Relaxed structures: Pb2Sn4Se3Te3

Biaxial strain was applied to Pb2Sn4Se3Te3 in the (001) plane. Positive strain is tensile. Indices refer to the conventional cell of the ordered crystal (P2/m). On the hexagonal axes of the simpler crystal in which Se and Te aren't told apart, (001) is of the type {0001}. The atoms and the rest of the lattice relaxed, so that the only stress is the imposed one.

Pb2Sn4Se3Te3 (P2/m), relaxed in LDA (CP2K):
{"group": "P2/m", "cell": {"a": 7.456, "b": 4.321, "c": 10.614, "beta": 90.11}, "sites": [["Pb", "1a", 0, 0, 0], ["Pb", "1e", 0.5, 0.5, 0], ["Se", "1c", 0, 0, 0.5], ["Se", "2n", 0.1667, 0.5, 0.1649], ["Sn", "2m", 0.3154, 0, 0.3301], ["Sn", "2n", 0.1485, 0.5, 0.6593], ["Te", "1h", 0.5, 0.5, 0.5], ["Te", "2m", 0.3329, 0, 0.8207]]}

Pb2Sn4Se3Te3 (P2/m), -1.2% biaxial strain in the (001) plane, relaxed in PBEsol (VASP):
{"group": "P2/m", "cell": {"a": 7.442, "b": 4.314, "c": 10.852, "beta": 90.14}, "sites": [["Pb", "1a", 0, 0, 0], ["Pb", "1e", 0.5, 0.5, 0], ["Se", "1c", 0, 0, 0.5], ["Se", "2n", 0.167, 0.5, 0.1664], ["Sn", "2m", 0.315, 0, 0.3309], ["Sn", "2n", 0.1478, 0.5, 0.6582], ["Te", "1h", 0.5, 0.5, 0.5], ["Te", "2m", 0.3331, 0, 0.8183]]}

Pb2Sn4Se3Te3 (P2/m), -1.2% biaxial strain in the (001) plane, relaxed in LAK (VASP):
{"group": "P2/m", "cell": {"a": 7.738, "b": 4.471, "c": 11.243, "beta": 90.21}, "sites": [["Pb", "1a", 0, 0, 0], ["Pb", "1e", 0.5, 0.5, 0], ["Se", "1c", 0, 0, 0.5], ["Se", "2n", 0.1687, 0.5, 0.165], ["Sn", "2m", 0.318, 0, 0.3275], ["Sn", "2n", 0.1548, 0.5, 0.6557], ["Te", "1h", 0.5, 0.5, 0.5], ["Te", "2m", 0.3326, 0, 0.8196]]}

Pb2Sn4Se3Te3 (P2/m), -1.2% biaxial strain in the (001) plane, relaxed in LDA (CP2K):
{"group": "P2/m", "cell": {"a": 7.367, "b": 4.269, "c": 10.739, "beta": 90.13}, "sites": [["Pb", "1a", 0, 0, 0], ["Pb", "1e", 0.5, 0.5, 0], ["Se", "1c", 0, 0, 0.5], ["Se", "2n", 0.167, 0.5, 0.1647], ["Sn", "2m", 0.3152, 0, 0.3298], ["Sn", "2n", 0.1483, 0.5, 0.659], ["Te", "1h", 0.5, 0.5, 0.5], ["Te", "2m", 0.333, 0, 0.8203]]}

Pb2Sn4Se3Te3 (P2/m), -2.4% biaxial strain in the (001) plane, relaxed in PBEsol (VASP):
{"group": "P2/m", "cell": {"a": 7.352, "b": 4.262, "c": 10.998, "beta": 90.15}, "sites": [["Pb", "1a", 0, 0, 0], ["Pb", "1e", 0.5, 0.5, 0], ["Se", "1c", 0, 0, 0.5], ["Se", "2n", 0.1672, 0.5, 0.1662], ["Sn", "2m", 0.3146, 0, 0.3306], ["Sn", "2n", 0.1475, 0.5, 0.6579], ["Te", "1h", 0.5, 0.5, 0.5], ["Te", "2m", 0.333, 0, 0.818]]}

Pb2Sn4Se3Te3 (P2/m), -2.4% biaxial strain in the (001) plane, relaxed in LAK (VASP):
{"group": "P2/m", "cell": {"a": 7.644, "b": 4.416, "c": 11.367, "beta": 90.28}, "sites": [["Pb", "1a", 0, 0, 0], ["Pb", "1e", 0.5, 0.5, 0], ["Se", "1c", 0, 0, 0.5], ["Se", "2n", 0.1691, 0.5, 0.1646], ["Sn", "2m", 0.3181, 0, 0.3262], ["Sn", "2n", 0.1552, 0.5, 0.6545], ["Te", "1h", 0.5, 0.5, 0.5], ["Te", "2m", 0.3323, 0, 0.8192]]}

Pb2Sn4Se3Te3 (P2/m), -2.4% biaxial strain in the (001) plane, relaxed in LDA (CP2K):
{"group": "P2/m", "cell": {"a": 7.278, "b": 4.217, "c": 10.882, "beta": 90.13}, "sites": [["Pb", "1a", 0, 0, 0], ["Pb", "1e", 0.5, 0.5, 0], ["Se", "1c", 0, 0, 0.5], ["Se", "2n", 0.1672, 0.5, 0.1646], ["Sn", "2m", 0.3147, 0, 0.3296], ["Sn", "2n", 0.148, 0.5, 0.6588], ["Te", "1h", 0.5, 0.5, 0.5], ["Te", "2m", 0.3329, 0, 0.8199]]}

Pb2Sn4Se3Te3 (P2/m), -3.6% biaxial strain in the (001) plane, relaxed in PBEsol (VASP):
{"group": "P2/m", "cell": {"a": 7.261, "b": 4.209, "c": 11.148, "beta": 90.15}, "sites": [["Pb", "1a", 0, 0, 0], ["Pb", "1e", 0.5, 0.5, 0], ["Se", "1c", 0, 0, 0.5], ["Se", "2n", 0.1675, 0.5, 0.1661], ["Sn", "2m", 0.314, 0, 0.3304], ["Sn", "2n", 0.1471, 0.5, 0.6578], ["Te", "1h", 0.5, 0.5, 0.5], ["Te", "2m", 0.333, 0, 0.8176]]}

Pb2Sn4Se3Te3 (P2/m), -3.6% biaxial strain in the (001) plane, relaxed in LAK (VASP):
{"group": "P2/m", "cell": {"a": 7.55, "b": 4.362, "c": 11.493, "beta": 90.36}, "sites": [["Pb", "1a", 0, 0, 0], ["Pb", "1e", 0.5, 0.5, 0], ["Se", "1c", 0, 0, 0.5], ["Se", "2n", 0.1695, 0.5, 0.1642], ["Sn", "2m", 0.3179, 0, 0.325], ["Sn", "2n", 0.1553, 0.5, 0.6533], ["Te", "1h", 0.5, 0.5, 0.5], ["Te", "2m", 0.3319, 0, 0.8187]]}

Pb2Sn4Se3Te3 (P2/m), -3.6% biaxial strain in the (001) plane, relaxed in LDA (CP2K):
{"group": "P2/m", "cell": {"a": 7.188, "b": 4.165, "c": 11.036, "beta": 90.12}, "sites": [["Pb", "1a", 0, 0, 0], ["Pb", "1e", 0.5, 0.5, 0], ["Se", "1c", 0, 0, 0.5], ["Se", "2n", 0.1674, 0.5, 0.1645], ["Sn", "2m", 0.3144, 0, 0.3295], ["Sn", "2n", 0.1474, 0.5, 0.6588], ["Te", "1h", 0.5, 0.5, 0.5], ["Te", "2m", 0.3328, 0, 0.8195]]}

Pb2Sn4Se3Te3 (P2/m), -3.6% biaxial strain in the (001) plane, other dimensions held, relaxed in PBEsol (VASP):
{"group": "P2/m", "cell": {"a": 7.261, "b": 4.209, "c": 10.713, "beta": 90.09}, "sites": [["Pb", "1a", 0, 0, 0], ["Pb", "1e", 0.5, 0.5, 0], ["Se", "1c", 0, 0, 0.5], ["Se", "2n", 0.1672, 0.5, 0.1662], ["Sn", "2m", 0.314, 0, 0.331], ["Sn", "2n", 0.1468, 0.5, 0.658], ["Te", "1h", 0.5, 0.5, 0.5], ["Te", "2m", 0.3332, 0, 0.8174]]}

Pb2Sn4Se3Te3 (P2/m), -3.6% biaxial strain in the (001) plane, other dimensions held, relaxed in LAK (VASP):
{"group": "P2/m", "cell": {"a": 7.55, "b": 4.362, "c": 11.118, "beta": 90.11}, "sites": [["Pb", "1a", 0, 0, 0], ["Pb", "1e", 0.5, 0.5, 0], ["Se", "1c", 0, 0, 0.5], ["Se", "2n", 0.1671, 0.5, 0.1663], ["Sn", "2m", 0.3174, 0, 0.3302], ["Sn", "2n", 0.1511, 0.5, 0.6578], ["Te", "1h", 0.5, 0.5, 0.5], ["Te", "2m", 0.3327, 0, 0.819]]}

Pb2Sn4Se3Te3 (P2/m), -3.6% biaxial strain in the (001) plane, other dimensions held, relaxed in LDA (CP2K):
{"group": "P2/m", "cell": {"a": 7.188, "b": 4.165, "c": 10.608, "beta": 90.04}, "sites": [["Pb", "1a", 0, 0, 0], ["Pb", "1e", 0.5, 0.5, 0], ["Se", "1c", 0, 0, 0.5], ["Se", "2n", 0.1671, 0.5, 0.1645], ["Sn", "2m", 0.3144, 0, 0.33], ["Sn", "2n", 0.1474, 0.5, 0.6589], ["Te", "1h", 0.5, 0.5, 0.5], ["Te", "2m", 0.333, 0, 0.8194]]}
